KLiPdCl6 (P312)

The starting structure is a calculated one from the Alexandria database (agm005099708).

Our DFT code relaxed the cell in r2SCAN, with our DFT code's soft PAW datasets, plane waves to 500 eV, Gaussian smearing of 0.02 eV. That geometry also served for the hybrid HSE06 (Quantum ESPRESSO). A copy was also relaxed with PBEsol (our DFT code).

Computing times, on virtual CPUs of a shared AMD EPYC server
Method | k-points | One run
r2SCAN (our DFT code) | 5×5×4 | 40 s on 1 CPU
PBEsol (our DFT code) | 5×5×4 | 29 s on 1 CPU
r2SCAN+D3(BJ) (our DFT code) | 5×5×4 | 22 s on 1 CPU
mBEEF (VASP) | 5×5×4 | not given
HSE06 (Quantum ESPRESSO) | 3×3×2 | not given
DD-RSH-CAM (VASP) | 3×3×2 | not given
PBEsol+DMFT (w2dynamics) | 6×6×6 | not given
One run is the wall time to compute the 9-atom cell from scratch, at fixed geometry with those k-points, plus any analysis of its bands, orbitals and charges, which differs between methods. One run of DD-RSH-CAM (VASP) leaves out the run for its permittivity. DMFT's k-points and times are for primitive cells, which can have fewer atoms, and one run covers its bands and all the iterations of its loop.

The HSE06 k-mesh misses a band edge, which was reached by a step of 0.10 eV along the r2SCAN bands.

The crystal is trigonal (P312). Its primitive cell in fractional coordinates:
a, b, c = 6.326, 6.326, 6.947 Å; α, β, γ = 90°, 90°, 120°
Li 0.3333 0.6667 0.5
Cl 0.3754 0.0236 0.6941
Cl 0.9764 0.3518 0.6941
Cl 0.6482 0.6246 0.6941
Cl 0.9764 0.6246 0.3059
Cl 0.6482 0.0236 0.3059
Cl 0.3754 0.3518 0.3059
K 0 0 0
Pd 0.6667 0.3333 0.5

Property | r2SCAN | HSE06 | PBEsol
Band gap (eV) | 1.75 | 2.71 | 1.55
Formation energy (eV/atom) | −1.279 | n/a | −1.138
Volume per atom (Å³) | 26.75 | n/a | 26.19
Mean static permittivity | 5.8 | n/a | 6.4
Bulk modulus (GPa) | n/a | n/a | 15
Harmonic-mean hole mass (m_e) | 4.44 | n/a | 4.19

In r2SCAN the gap is nearly direct; the valence edge is mainly Cl p; the conduction edge is mainly Cl p and Pd d. The hybrid DD-RSH-CAM in the program VASP disagrees on the band gap, giving 4.26 eV. Dynamical mean-field theory (PBEsol+DMFT in w2dynamics; U = 5.2 eV and J = 0.7 eV on Pd d; a static U of 4 eV on Cl p) describes the paramagnet at 600 K. Such results depend on U and J, and a gap is typically 0.6 eV off. The paramagnet is an insulator, whose states are 8% Pd d just below the gap and 35% just above. It has a gap of about 2.1 eV and no large unscreened d moment.

At 0 K, r2SCAN finds no imaginary vibration at the zone centre.